Relaxed structures from a DFT study of interstitial N in Y2O3 (Ia-3)

They can include metastable forms and reference structures, such as a clean host or a free molecule. Learned potentials proposed many of the starting structures, and made any amorphous part.

A periodic cell (NO48Y32, charge +3), relaxed in HSE06:
81
Lattice="0 0 -10.6087 0 10.6087 0 10.6087 0 0" pbc="T T T"
O 3.855 1.381 -9.588
O 6.777 3.924 -9.57
O 1.444 6.823 -9.506
O 9.183 9.198 -9.543
O 9.554 1.535 -9.312
O 1.028 3.878 -9.251
O 4.212 9.089 -9.254
O 6.328 6.795 -9.232
O 6.686 1.038 -9.117
O 3.908 4.265 -9.134
O 9.185 6.281 -9.126
O 1.228 9.881 -8.71
Y 5.322 2.701 -8.325
Y 10.444 7.76 -8.221
N 0.526 0.002 -7.959
Y 3.393 0 -7.957
Y 2.309 5.305 -7.957
Y 7.542 5.306 -7.957
Y 8.329 10.607 -7.958
Y 10.445 2.849 -7.693
Y 5.323 7.909 -7.59
O 1.228 0.729 -7.206
O 9.184 4.327 -6.79
O 3.908 6.345 -6.78
O 6.685 9.572 -6.796
O 4.213 1.519 -6.661
O 6.33 3.814 -6.683
O 1.029 6.732 -6.663
O 9.556 9.076 -6.602
O 9.182 1.412 -6.374
O 1.444 3.788 -6.408
O 6.774 6.686 -6.343
O 3.855 9.227 -6.327
Y 7.936 3.009 -5.291
Y 5.303 5.317 -5.294
Y 10.606 5.29 -5.26
Y 2.642 7.609 -5.294
Y 7.922 8.261 -5.278
Y 5.34 10.605 -5.253
Y 2.726 2.394 -5.209
Y 10.443 10.578 -5.111
O 6.806 1.379 -4.264
O 1.446 9.248 -4.251
O 3.809 3.938 -4.247
O 9.132 6.675 -4.247
O 1.063 1.497 -4.004
O 9.553 3.808 -3.931
O 4.247 6.797 -3.927
O 6.342 9.119 -3.923
O 3.939 1.073 -3.789
O 6.677 4.262 -3.818
O 1.384 6.346 -3.805
O 9.196 9.536 -3.739
Y 5.327 2.674 -2.974
Y 0.002 7.915 -2.976
Y 2.324 0 -2.654
Y 7.56 0.001 -2.654
Y 3.004 5.305 -2.652
Y 8.287 5.303 -2.653
Y 10.607 2.692 -2.33
Y 5.324 7.935 -2.332
O 9.196 1.071 -1.566
O 1.383 4.261 -1.502
O 6.678 6.348 -1.488
O 3.939 9.537 -1.517
O 6.34 1.488 -1.383
O 4.247 3.811 -1.38
O 9.551 6.801 -1.375
O 1.062 9.113 -1.302
O 1.448 1.362 -1.056
O 9.133 3.934 -1.057
O 3.81 6.671 -1.058
O 6.807 9.23 -1.044
Y 10.445 0.032 -0.194
Y 5.34 0.004 -0.052
Y 2.725 8.215 -0.099
Y 7.921 2.349 -0.03
Y 2.642 3.002 -0.01
Y -0.001 5.32 -0.048
Y 5.303 5.29 -0.013
Y 7.934 7.601 -0.013

A periodic cell (NO48Y32, charge +2, net moment 1 μB), relaxed in HSE06:
81
Lattice="0 0 -10.6087 0 10.6087 0 10.6087 0 0" pbc="T T T"
O 3.86 1.396 -9.595
O 6.769 3.958 -9.58
O 9.194 9.252 -9.56
O 1.47 6.78 -9.541
O 9.42 1.611 -9.294
O 1.034 3.867 -9.27
O 4.287 9.107 -9.261
O 6.36 6.814 -9.241
O 6.645 1.058 -9.128
O 3.914 4.283 -9.144
O 9.207 6.324 -9.141
O 1.45 9.554 -8.683
N 0.988 0.22 -8.53
Y 5.319 2.714 -8.332
Y 10.497 7.836 -8.233
Y 8.291 0.033 -7.984
Y 2.311 5.31 -7.975
Y 7.584 5.317 -7.974
Y 3.387 10.6 -7.948
Y 10.487 2.781 -7.714
Y 5.349 7.925 -7.601
O 1.22 0.672 -7.27
O 9.217 4.308 -6.816
O 3.927 6.351 -6.8
O 6.687 9.593 -6.802
O 4.239 1.531 -6.657
O 6.349 3.829 -6.695
O 1.039 6.746 -6.675
O 9.536 9.114 -6.671
O 9.178 1.407 -6.384
O 1.471 3.812 -6.41
O 6.804 6.694 -6.355
O 3.901 9.227 -6.314
Y 7.959 3.015 -5.314
Y 0.011 5.299 -5.288
Y 5.322 5.33 -5.306
Y 2.66 7.619 -5.314
Y 7.951 8.293 -5.304
Y 5.355 0.007 -5.249
Y 2.743 2.409 -5.231
Y 10.521 10.561 -5.246
O 6.824 1.397 -4.267
O 3.821 3.957 -4.256
O 9.148 6.7 -4.268
O 1.481 9.245 -4.259
O 1.07 1.507 -4.052
O 9.56 3.832 -3.951
O 4.268 6.812 -3.934
O 6.375 9.136 -3.923
O 3.949 1.088 -3.795
O 6.692 4.279 -3.829
O 1.394 6.362 -3.82
O 9.238 9.568 -3.805
Y 5.336 2.688 -2.985
Y 0.018 7.951 -2.984
Y 2.319 0.016 -2.667
Y 7.615 0.019 -2.664
Y 3.007 5.333 -2.654
Y 8.299 5.333 -2.67
Y 0.008 2.706 -2.36
Y 5.325 7.968 -2.331
O 9.226 1.098 -1.546
O 1.39 4.28 -1.519
O 6.686 6.375 -1.499
O 3.932 9.567 -1.518
O 6.353 1.5 -1.412
O 4.266 3.842 -1.39
O 9.563 6.823 -1.392
O 1.052 9.159 -1.303
O 1.47 1.407 -1.102
O 9.134 3.961 -1.086
O 3.808 6.713 -1.056
O 6.822 9.253 -1.06
Y 5.342 0.028 -0.064
Y 10.498 0.12 -0.103
Y 2.706 8.272 -0.062
Y 7.909 2.389 -0.05
Y 2.652 3.009 -0.02
Y 0.01 5.337 -0.049
Y 5.303 5.333 -0.014
Y 7.962 7.633 -0.02

A periodic cell (NO48Y32, charge +1, net moment 2 μB), relaxed in HSE06:
81
Lattice="0 0 -10.6087 0 10.6087 0 10.6087 0 0" pbc="T T T"
Y 10.6 0.029 -10.596
Y 2.643 2.965 -10.593
Y 5.34 5.288 -10.568
Y 7.934 7.603 -10.603
O 3.804 1.355 -9.572
O 6.809 3.902 -9.558
O 1.482 6.674 -9.571
O 9.108 9.223 -9.577
O 1.033 3.813 -9.251
O 4.24 9.096 -9.252
O 6.67 1.027 -9.152
O 9.537 1.499 -9.244
O 6.35 6.782 -9.22
O 3.919 4.237 -9.103
O 9.233 6.327 -9.13
O 1.373 9.552 -9.13
Y 5.299 2.626 -8.312
Y 10.595 7.956 -8.327
Y 2.296 5.293 -7.972
Y 7.588 5.293 -7.982
Y 2.99 10.601 -7.989
Y 8.282 10.604 -7.985
Y 10.599 2.627 -7.647
Y 5.297 7.95 -7.642
O 9.184 4.222 -6.85
O 1.37 1.041 -6.828
O 3.916 6.36 -6.809
O 6.66 9.554 -6.824
O 4.241 1.476 -6.698
O 6.329 3.803 -6.693
O 1.041 6.795 -6.661
O 9.54 9.11 -6.712
O 9.104 1.375 -6.38
O 1.443 3.928 -6.358
O 6.785 6.669 -6.352
O 3.791 9.222 -6.369
Y 10.457 5.268 -5.467
Y 10.592 0.002 -5.361
Y 2.685 7.662 -5.381
Y 2.635 2.296 -5.323
Y 7.925 2.972 -5.323
Y 5.292 5.285 -5.323
Y 7.916 8.315 -5.348
Y 5.286 10.601 -5.327
O 6.764 1.37 -4.286
O 3.836 3.875 -4.257
O 9.16 6.734 -4.261
O 1.396 9.146 -4.25
O 1.035 1.459 -3.954
O 9.554 3.825 -3.977
O 4.173 6.755 -3.925
O 6.308 9.096 -3.947
O 9.131 9.669 -3.883
O 3.904 1.011 -3.838
O 6.675 4.25 -3.828
N 1.318 6.162 -3.774
Y 5.317 2.599 -3.031
Y 10.363 8.198 -2.91
Y 7.546 0.012 -2.656
Y 8.298 5.306 -2.671
O 1.467 6.677 -2.653
Y 2.28 10.593 -2.666
Y 3.216 5.149 -2.528
Y 0.001 2.637 -2.335
Y 5.288 7.934 -2.31
O 9.212 1.03 -1.514
O 1.44 4.202 -1.516
O 6.673 6.323 -1.501
O 3.891 9.53 -1.509
O 6.335 1.469 -1.395
O 9.498 6.825 -1.382
O 0.98 9.184 -1.368
O 4.337 3.741 -1.333
O 1.486 1.375 -1.062
O 9.137 3.927 -1.085
O 6.771 9.208 -1.064
O 3.879 6.647 -0.987
Y 7.952 2.3 -0.027
Y 0.014 5.313 -0.043
Y 2.631 8.284 -0.028
Y 5.282 10.59 -0.014

A periodic cell (NO48Y32, net moment 1 μB), relaxed in HSE06:
81
Lattice="0 0 -10.6087 0 10.6087 0 10.6087 0 0" pbc="T T T"
Y 2.639 2.969 -10.602
Y 5.327 5.281 -10.588
O 3.803 1.352 -9.576
O 6.807 3.899 -9.554
O 1.481 6.675 -9.574
O 9.102 9.221 -9.573
O 1.027 3.817 -9.251
O 4.226 9.089 -9.264
O 9.53 1.501 -9.238
O 6.353 6.775 -9.228
O 6.665 1.021 -9.149
O 3.917 4.234 -9.105
O 9.236 6.327 -9.141
O 1.364 9.543 -9.137
Y 5.297 2.624 -8.314
Y 10.593 7.947 -8.322
Y 2.288 5.292 -7.972
Y 7.606 5.295 -7.974
Y 2.979 10.59 -7.995
Y 8.281 10.601 -7.983
Y 10.593 2.649 -7.638
Y 5.287 7.941 -7.648
O 1.361 1.04 -6.834
O 9.207 4.253 -6.807
O 3.909 6.346 -6.811
O 6.65 9.558 -6.829
O 4.241 1.469 -6.705
O 6.341 3.796 -6.698
O 1.043 6.793 -6.661
O 9.541 9.109 -6.71
O 9.098 1.38 -6.378
O 1.456 3.923 -6.363
O 6.77 6.674 -6.375
O 3.788 9.212 -6.374
Y 10.525 5.29 -5.368
Y 10.585 0.002 -5.344
Y 2.636 2.294 -5.329
Y 7.937 2.983 -5.315
Y 5.294 5.283 -5.329
Y 2.676 7.638 -5.342
Y 7.911 8.307 -5.342
Y 5.279 10.595 -5.323
O 6.769 1.365 -4.288
O 3.838 3.875 -4.288
O 9.05 6.698 -4.277
O 1.442 9.204 -4.287
O 1.028 1.478 -3.953
O 9.553 3.815 -3.951
O 4.235 6.764 -3.935
O 6.313 9.104 -3.945
O 9.162 9.626 -3.875
O 3.902 1.018 -3.839
O 6.668 4.242 -3.829
N 1.302 6.273 -3.733
Y 5.305 2.608 -3.029
Y 10.472 8.054 -2.984
Y 8.278 5.297 -2.666
Y 2.267 10.594 -2.669
Y 7.572 10.606 -2.666
Y 3.126 5.204 -2.584
O 1.586 6.756 -2.507
Y 10.602 2.637 -2.323
Y 5.291 7.928 -2.306
O 9.206 1.036 -1.508
O 1.416 4.177 -1.504
O 6.676 6.32 -1.496
O 3.893 9.538 -1.523
O 6.332 1.465 -1.399
O 4.302 3.753 -1.357
O 9.491 6.808 -1.396
O 0.963 9.212 -1.383
O 1.48 1.374 -1.054
O 9.125 3.921 -1.068
O 6.776 9.208 -1.063
O 3.91 6.66 -0.973
Y 0.026 5.322 -0.073
Y 2.609 8.272 -0.075
Y 10.595 0.016 0
Y 7.945 2.297 -0.025
Y 7.939 7.599 -0.002
Y 5.278 10.583 -0.021

A periodic cell (NO48Y32, charge -1), relaxed in HSE06:
81
Lattice="0 0 -10.6087 0 10.6087 0 10.6087 0 0" pbc="T T T"
Y 2.637 2.979 -10.599
Y 5.32 5.279 -10.594
O 3.793 1.346 -9.569
O 6.803 3.892 -9.551
O 1.466 6.668 -9.591
O 9.092 9.227 -9.576
O 4.216 9.079 -9.266
O 9.522 1.502 -9.237
O 1.023 3.811 -9.235
O 6.355 6.774 -9.228
O 6.652 1.012 -9.147
O 3.918 4.229 -9.105
O 9.222 6.336 -9.127
O 1.357 9.544 -9.144
Y 5.291 2.619 -8.308
Y 10.601 7.949 -8.314
Y 2.289 5.307 -7.958
Y 7.606 5.289 -7.956
Y 2.969 10.566 -7.977
Y 8.27 10.596 -7.977
Y 10.582 2.658 -7.621
Y 5.261 7.925 -7.63
O 1.35 1.039 -6.832
O 9.211 4.255 -6.794
O 3.903 6.329 -6.792
O 6.644 9.55 -6.822
O 4.233 1.466 -6.702
O 6.346 3.778 -6.702
O 1.04 6.795 -6.713
O 9.524 9.109 -6.712
O 9.078 1.376 -6.382
O 1.469 3.912 -6.374
O 6.768 6.669 -6.377
O 3.797 9.207 -6.365
Y 2.627 2.295 -5.324
Y 7.941 2.984 -5.313
Y 5.288 5.271 -5.325
Y 10.595 5.309 -5.292
Y 7.916 8.296 -5.323
Y 5.27 10.588 -5.322
Y 10.57 10.604 -5.332
Y 2.632 7.593 -5.238
O 6.768 1.358 -4.277
O 3.824 3.868 -4.282
O 9.024 6.68 -4.282
O 1.434 9.276 -4.344
O 1.014 1.497 -3.949
O 9.527 3.785 -3.936
O 4.356 6.726 -3.942
O 6.313 9.113 -3.936
O 9.171 9.595 -3.858
O 3.893 1.014 -3.836
O 6.668 4.225 -3.818
N 1.31 6.258 -3.839
Y 5.286 2.615 -3.023
Y 10.536 7.966 -2.999
O 1.907 7.079 -2.77
Y 8.286 5.292 -2.672
Y 2.246 10.592 -2.683
Y 7.582 10.593 -2.665
Y 3.045 5.244 -2.615
Y 10.604 2.658 -2.321
Y 5.294 7.909 -2.305
O 9.205 1.049 -1.507
O 1.393 4.217 -1.46
O 6.692 6.314 -1.486
O 3.883 9.538 -1.529
O 6.321 1.458 -1.396
O 4.279 3.762 -1.36
O 9.523 6.787 -1.385
O 0.949 9.221 -1.386
O 1.475 1.388 -1.055
O 9.109 3.912 -1.057
O 6.772 9.206 -1.055
O 3.917 6.661 -0.958
Y 2.59 8.255 -0.099
Y 10.591 0.013 -0.003
Y 7.932 2.288 -0.02
Y 0 5.304 -0.036
Y 7.943 7.595 -0.006
Y 5.263 10.573 -0.021

A periodic cell (NO48Y32, charge -2, net moment 1 μB), relaxed in HSE06:
81
Lattice="0 0 -10.6087 0 10.6087 0 10.6087 0 0" pbc="T T T"
Y 5.277 0.015 -10.574
Y 10.543 0.079 -10.594
Y 2.617 3.039 -10.576
Y 0.017 5.364 -10.583
Y 7.947 7.65 -10.575
Y 2.616 8.344 -10.595
O 3.775 1.407 -9.533
O 1.489 6.752 -9.508
O 9.091 9.29 -9.542
O 6.799 3.959 -9.371
O 9.556 1.552 -9.209
O 1.043 3.877 -9.181
O 6.35 6.831 -9.21
O 4.206 9.145 -9.196
O 6.646 1.101 -9.126
O 3.915 4.285 -9.111
O 9.226 6.412 -9.077
O 1.341 9.631 -9.097
Y 5.283 2.706 -8.275
Y 10.587 8.017 -8.276
Y 8.275 0.089 -7.972
Y 2.968 0.05 -7.929
Y 2.306 5.348 -7.941
Y 7.585 5.37 -7.92
Y 10.588 2.701 -7.598
Y 5.289 8.009 -7.607
O 1.36 1.095 -6.763
O 9.219 4.31 -6.776
O 3.892 6.429 -6.804
O 6.659 9.64 -6.792
O 4.228 1.546 -6.658
O 6.298 3.865 -6.672
O 1.012 6.843 -6.665
O 9.54 9.179 -6.667
O 9.104 1.427 -6.346
O 1.49 3.978 -6.315
O 6.757 6.766 -6.339
O 3.79 9.292 -6.322
Y 5.282 0.095 -5.264
Y 10.576 0.058 -5.281
Y 7.928 3.067 -5.311
Y 5.279 5.365 -5.307
Y 10.571 5.352 -5.268
Y 2.612 7.668 -5.301
Y 7.928 8.351 -5.279
Y 2.664 2.36 -5.247
O 9.111 6.74 -4.275
O 6.8 1.46 -4.228
O 3.828 3.99 -4.232
O 1.456 9.277 -4.244
O 6.725 4.396 -4.018
O 1.032 1.534 -3.906
O 9.56 3.827 -3.902
O 4.192 6.865 -3.942
O 6.306 9.195 -3.931
O 3.894 1.075 -3.793
O 1.343 6.4 -3.805
O 9.199 9.607 -3.8
Y 10.556 7.978 -2.982
Y 5.438 2.86 -2.858
Y 7.557 0.027 -2.627
Y 2.277 0.059 -2.634
Y 2.953 5.349 -2.63
Y 8.226 5.218 -2.544
Y 10.604 2.704 -2.266
Y 5.191 8.04 -2.337
N 6.669 6.558 -1.571
O 9.171 1.103 -1.5
O 1.358 4.326 -1.473
O 6.242 1.356 -1.39
O 4.058 3.827 -1.375
O 6.715 3.995 -1.436
O 0.994 9.166 -1.361
O 3.854 9.626 -1.441
O 9.577 6.823 -1.341
O 3.751 6.726 -1.058
O 1.45 1.421 -1.02
O 6.756 9.227 -1.025
O 9.307 3.932 -0.936
Y 7.797 2.504 -0.133
Y 5.408 5.218 -0.108

A periodic cell (NO48Y32, charge -3), relaxed in HSE06:
81
Lattice="0 0 -10.6087 0 10.6087 0 10.6087 0 0" pbc="T T T"
Y 5.269 0.019 -10.579
Y 10.548 0.077 -10.592
Y 2.623 3.059 -10.577
Y 0.002 5.377 -10.586
Y 2.626 8.338 -10.603
O 3.763 1.418 -9.525
O 1.488 6.755 -9.505
O 9.109 9.308 -9.533
O 6.816 3.958 -9.381
O 9.571 1.545 -9.199
O 1.039 3.88 -9.18
O 6.347 6.835 -9.191
O 4.2 9.144 -9.189
O 6.644 1.108 -9.121
O 3.903 4.279 -9.101
O 9.227 6.412 -9.074
O 1.347 9.634 -9.099
Y 5.28 2.724 -8.282
Y 10.576 8.017 -8.287
Y 8.279 0.086 -7.978
Y 2.97 0.051 -7.931
Y 2.303 5.35 -7.945
Y 7.583 5.381 -7.936
Y 10.586 2.707 -7.596
Y 5.291 8.003 -7.613
O 1.361 1.095 -6.762
O 9.216 4.313 -6.777
O 3.887 6.432 -6.805
O 6.657 9.638 -6.796
O 4.233 1.547 -6.658
O 6.296 3.874 -6.678
O 1.008 6.846 -6.661
O 9.541 9.183 -6.664
O 9.104 1.43 -6.343
O 1.486 3.976 -6.315
O 6.755 6.769 -6.331
O 3.788 9.294 -6.32
Y 5.284 0.084 -5.264
Y 10.575 0.06 -5.274
Y 7.927 3.076 -5.309
Y 5.272 5.37 -5.305
Y 10.558 5.351 -5.255
Y 2.615 7.668 -5.294
Y 7.931 8.354 -5.275
Y 2.662 2.358 -5.249
O 9.115 6.753 -4.292
O 6.798 1.456 -4.245
O 3.814 3.989 -4.247
O 1.457 9.28 -4.245
O 6.702 4.387 -4.022
O 1.032 1.535 -3.903
O 9.557 3.817 -3.909
O 4.198 6.866 -3.946
O 6.323 9.197 -3.927
O 3.889 1.066 -3.803
O 1.345 6.401 -3.806
O 9.204 9.612 -3.797
Y 10.549 7.969 -2.98
Y 5.43 2.831 -2.87
Y 7.551 0.032 -2.619
Y 2.283 0.054 -2.625
Y 2.963 5.359 -2.631
Y 8.118 5.231 -2.486
Y 10.594 2.725 -2.262
Y 5.279 7.996 -2.291
O 9.175 1.105 -1.5
O 6.744 3.845 -1.452
O 1.36 4.336 -1.475
N 6.676 6.571 -1.518
O 6.199 1.324 -1.415
O 4.064 3.826 -1.397
O 0.997 9.17 -1.364
O 3.853 9.624 -1.43
O 9.602 6.829 -1.343
O 3.74 6.723 -1.058
O 1.455 1.43 -1.021
O 6.78 9.326 -0.977
O 9.309 3.928 -0.906
Y 5.483 5.214 -0.2
Y 7.797 2.473 -0.134
Y 7.894 7.659 -0.027

A periodic cell (NO48Y32, charge +1), relaxed in HSE06:
81
Lattice="0 0 -10.6087 0 10.6087 0 10.6087 0 0" pbc="T T T"
Y 10.561 0.133 -10.587
O 3.93 1.422 -9.638
O 6.776 3.962 -9.587
O 9.155 9.264 -9.554
O 1.477 6.777 -9.544
O 9.384 1.614 -9.276
O 1.029 3.858 -9.262
O 4.3 9.108 -9.272
O 6.36 6.811 -9.24
O 6.655 1.051 -9.132
O 3.912 4.287 -9.135
O 9.221 6.351 -9.131
O 1.369 9.644 -8.817
N 1.235 0.488 -8.548
Y 5.33 2.704 -8.339
Y 10.533 7.906 -8.247
Y 3.305 0.023 -7.996
Y 8.271 0.027 -7.974
Y 2.294 5.309 -7.97
Y 7.604 5.315 -7.973
Y 10.528 2.687 -7.711
Y 5.328 7.936 -7.604
O 1.225 0.699 -7.103
O 9.234 4.271 -6.828
O 3.918 6.345 -6.802
O 6.675 9.58 -6.801
O 4.265 1.535 -6.677
O 6.358 3.832 -6.698
O 1.034 6.761 -6.676
O 9.52 9.1 -6.671
O 9.136 1.39 -6.37
O 1.478 3.826 -6.405
O 6.796 6.687 -6.356
O 3.876 9.216 -6.316
Y 2.717 2.362 -5.271
Y 7.96 3.01 -5.32
Y 0.009 5.285 -5.303
Y 5.312 5.316 -5.316
Y 2.656 7.62 -5.314
Y 7.945 8.289 -5.3
Y 5.333 10.607 -5.271
Y 10.542 10.557 -5.281
O 6.816 1.391 -4.271
O 3.803 3.934 -4.275
O 9.141 6.688 -4.27
O 1.478 9.233 -4.251
O 1.054 1.498 -4.036
O 9.56 3.819 -3.945
O 4.266 6.8 -3.935
O 6.363 9.131 -3.925
O 3.931 1.068 -3.809
O 6.682 4.273 -3.827
O 1.385 6.35 -3.817
O 9.234 9.557 -3.813
Y 5.319 2.671 -3.003
Y 0.015 7.957 -2.98
Y 2.301 0.01 -2.66
Y 7.63 0.015 -2.663
Y 3.004 5.321 -2.656
Y 8.3 5.325 -2.671
Y 0.009 2.681 -2.341
Y 5.317 7.966 -2.33
O 9.244 1.077 -1.51
O 1.388 4.279 -1.509
O 6.682 6.368 -1.5
O 3.929 9.567 -1.521
O 6.354 1.495 -1.426
O 4.266 3.836 -1.393
O 9.56 6.816 -1.389
O 1.046 9.159 -1.306
O 1.487 1.41 -1.096
O 9.134 3.957 -1.081
O 3.797 6.714 -1.051
O 6.824 9.241 -1.074
Y 5.351 0.021 -0.063
Y 7.91 2.373 -0.057
Y 2.656 2.995 -0.004
Y 0.008 5.334 -0.033
Y 5.297 5.333 -0.012
Y 7.965 7.635 -0.014
Y 2.691 8.297 -0.043

A periodic cell (NO48Y32, charge +3), relaxed in DD-RSH-CAM:
81
Lattice="0 0 -10.6087 0 10.6087 0 10.6087 0 0" pbc="T T T"
O 3.863 1.384 -9.578
O 6.766 3.923 -9.57
O 1.443 6.828 -9.51
O 9.194 9.199 -9.538
O 9.554 1.531 -9.308
O 4.205 9.097 -9.257
O 1.028 3.892 -9.248
O 6.332 6.791 -9.229
O 6.686 1.037 -9.123
O 3.908 4.261 -9.141
O 9.177 6.285 -9.127
O 1.222 9.889 -8.701
Y 5.325 2.7 -8.324
Y 10.443 7.753 -8.222
N 0.537 0.001 -7.958
Y 3.4 -0.001 -7.957
Y 8.332 0.002 -7.957
Y 2.313 5.306 -7.958
Y 7.537 5.303 -7.958
Y 10.44 2.857 -7.694
Y 5.322 7.908 -7.591
O 1.222 0.718 -7.212
O 9.178 4.326 -6.786
O 3.909 6.346 -6.773
O 6.688 9.57 -6.793
O 4.204 1.513 -6.659
O 6.33 3.82 -6.685
O 1.025 6.716 -6.667
O 9.553 9.079 -6.609
O 9.196 1.411 -6.374
O 1.444 3.78 -6.407
O 6.768 6.688 -6.347
O 3.864 9.226 -6.335
Y 7.934 3.008 -5.294
Y 5.304 5.316 -5.29
Y 10.604 5.285 -5.256
Y 2.64 7.605 -5.297
Y 7.923 8.264 -5.283
Y 2.732 2.4 -5.191
Y 5.341 10.602 -5.25
Y 10.444 10.568 -5.109
O 6.802 1.381 -4.259
O 3.819 3.936 -4.24
O 9.136 6.676 -4.248
O 1.438 9.24 -4.24
O 1.064 1.488 -4.003
O 9.544 3.814 -3.929
O 4.244 6.791 -3.924
O 6.349 9.127 -3.921
O 3.938 1.073 -3.792
O 6.681 4.255 -3.821
O 1.385 6.346 -3.813
O 9.195 9.532 -3.744
Y 5.326 2.67 -2.97
Y 10.606 7.907 -2.974
Y 2.324 0.002 -2.652
Y 7.563 0 -2.652
Y 3.001 5.303 -2.654
Y 8.286 5.306 -2.654
Y 0 2.705 -2.333
Y 5.329 7.938 -2.337
O 9.195 1.079 -1.563
O 1.385 4.266 -1.491
O 6.681 6.352 -1.483
O 3.938 9.533 -1.516
O 6.35 1.485 -1.386
O 4.246 3.82 -1.381
O 9.546 6.794 -1.377
O 1.064 9.12 -1.304
O 1.436 1.369 -1.064
O 9.134 3.933 -1.06
O 3.817 6.674 -1.069
O 6.801 9.229 -1.045
Y 10.442 0.039 -0.197
Y 5.339 0.009 -0.059
Y 2.732 8.21 -0.113
Y 7.924 2.346 -0.021
Y 2.641 3.003 -0.011
Y 5.302 5.296 -0.013
Y 10.601 5.323 -0.047
Y 7.936 7.602 -0.014

A periodic cell (NO48Y32, charge +2, net moment 1 μB), relaxed in DD-RSH-CAM:
81
Lattice="0 0 -10.6087 0 10.6087 0 10.6087 0 0" pbc="T T T"
O 3.862 1.4 -9.59
O 6.761 3.953 -9.576
O 9.199 9.251 -9.555
O 1.466 6.781 -9.539
O 9.41 1.615 -9.294
O 1.037 3.871 -9.268
O 4.279 9.111 -9.257
O 3.908 4.28 -9.151
O 6.361 6.808 -9.234
O 6.646 1.061 -9.132
O 9.207 6.33 -9.144
O 1.441 9.571 -8.674
N 0.961 0.193 -8.522
Y 5.315 2.713 -8.333
Y 10.501 7.834 -8.235
Y 8.291 0.033 -7.986
Y 2.305 5.308 -7.973
Y 7.583 5.316 -7.974
Y 3.385 10.598 -7.943
Y 10.487 2.778 -7.718
Y 5.347 7.925 -7.595
O 1.217 0.66 -7.306
O 9.216 4.298 -6.815
O 3.919 6.354 -6.791
O 6.69 9.591 -6.796
O 4.236 1.523 -6.657
O 6.352 3.834 -6.697
O 1.044 6.741 -6.678
O 9.54 9.118 -6.673
O 9.184 1.407 -6.389
O 1.464 3.807 -6.417
O 6.798 6.699 -6.358
O 3.906 9.223 -6.316
Y 7.961 3.018 -5.314
Y 0.013 5.299 -5.291
Y 5.324 5.331 -5.308
Y 2.662 7.615 -5.307
Y 7.956 8.3 -5.309
Y 5.356 0.006 -5.246
Y 2.745 2.411 -5.229
Y 10.523 10.56 -5.246
O 6.822 1.401 -4.265
O 3.828 3.958 -4.252
O 9.159 6.706 -4.264
O 1.476 9.242 -4.258
O 1.079 1.498 -4.05
O 9.562 3.835 -3.948
O 4.268 6.807 -3.93
O 6.378 9.139 -3.92
O 3.947 1.095 -3.797
O 6.699 4.277 -3.836
O 1.399 6.363 -3.824
O 9.239 9.572 -3.812
Y 5.339 2.689 -2.99
Y 0.022 7.953 -2.989
Y 2.317 0.018 -2.667
Y 7.61 0.02 -2.664
Y 3.015 5.336 -2.652
Y 8.307 5.334 -2.671
Y 0.009 2.706 -2.354
Y 5.325 7.971 -2.326
O 9.223 1.098 -1.542
O 1.395 4.28 -1.515
O 6.691 6.379 -1.492
O 3.928 9.561 -1.512
O 6.349 1.494 -1.415
O 4.266 3.848 -1.392
O 9.563 6.821 -1.394
O 1.058 9.172 -1.307
O 1.465 1.414 -1.103
O 9.141 3.957 -1.091
O 3.812 6.717 -1.055
O 6.818 9.25 -1.062
Y 5.34 0.027 -0.06
Y 10.495 0.125 -0.102
Y 2.704 8.275 -0.063
Y 7.904 2.386 -0.05
Y 2.656 3.016 -0.025
Y 0.01 5.335 -0.049
Y 5.305 5.333 -0.012
Y 7.961 7.63 -0.018

A periodic cell (NO48Y32, charge +1, net moment 2 μB), relaxed in DD-RSH-CAM:
81
Lattice="0 0 -10.6087 0 10.6087 0 10.6087 0 0" pbc="T T T"
Y 10.605 0.027 -10.597
Y 2.639 2.966 -10.589
Y 5.339 5.289 -10.568
Y 7.933 7.603 -10.602
O 3.81 1.358 -9.569
O 6.8 3.902 -9.556
O 1.475 6.678 -9.572
O 9.116 9.22 -9.574
O 6.673 1.031 -9.154
O 9.535 1.489 -9.242
O 1.034 3.818 -9.247
O 6.352 6.774 -9.218
O 4.238 9.105 -9.245
O 3.916 4.233 -9.109
O 9.228 6.332 -9.134
O 1.378 9.548 -9.134
Y 5.298 2.628 -8.312
Y 10.594 7.956 -8.329
Y 2.294 5.293 -7.975
Y 7.584 5.29 -7.982
Y 2.989 10.606 -7.989
Y 8.283 10.599 -7.984
Y 10.597 2.623 -7.646
Y 5.301 7.948 -7.64
O 1.371 1.043 -6.817
O 9.178 4.218 -6.848
O 3.912 6.365 -6.806
O 6.661 9.551 -6.815
O 4.237 1.472 -6.699
O 6.33 3.808 -6.694
O 1.045 6.788 -6.668
O 9.538 9.114 -6.712
O 9.109 1.373 -6.383
O 1.435 3.924 -6.366
O 6.783 6.673 -6.355
O 3.798 9.221 -6.373
Y 10.451 5.262 -5.474
Y 10.591 0.001 -5.358
Y 2.692 7.662 -5.387
Y 2.634 2.296 -5.319
Y 7.922 2.968 -5.323
Y 5.292 5.288 -5.325
Y 7.917 8.317 -5.346
Y 5.285 10.604 -5.323
O 6.759 1.372 -4.282
O 9.16 6.733 -4.257
O 3.845 3.874 -4.25
O 1.392 9.146 -4.25
O 9.546 3.832 -3.979
O 1.038 1.454 -3.949
O 4.175 6.75 -3.923
O 6.314 9.106 -3.941
O 9.131 9.662 -3.878
O 3.901 1.016 -3.841
O 6.678 4.248 -3.837
N 1.321 6.149 -3.796
Y 5.321 2.599 -3.031
Y 10.366 8.197 -2.906
Y 7.548 0.016 -2.654
Y 8.299 5.305 -2.67
O 1.466 6.665 -2.698
Y 2.279 10.592 -2.666
Y 3.216 5.151 -2.525
Y 0.004 2.642 -2.335
Y 5.288 7.939 -2.306
O 9.213 1.04 -1.503
O 1.444 4.204 -1.505
O 6.676 6.328 -1.496
O 3.888 9.529 -1.5
O 6.338 1.464 -1.396
O 9.495 6.824 -1.383
O 0.983 9.188 -1.372
O 4.332 3.748 -1.336
O 1.478 1.379 -1.066
O 9.144 3.923 -1.088
O 6.767 9.206 -1.068
O 3.883 6.649 -0.993
Y 7.949 2.298 -0.023
Y 0.011 5.312 -0.038
Y 2.634 8.289 -0.023
Y 5.287 10.589 -0.011
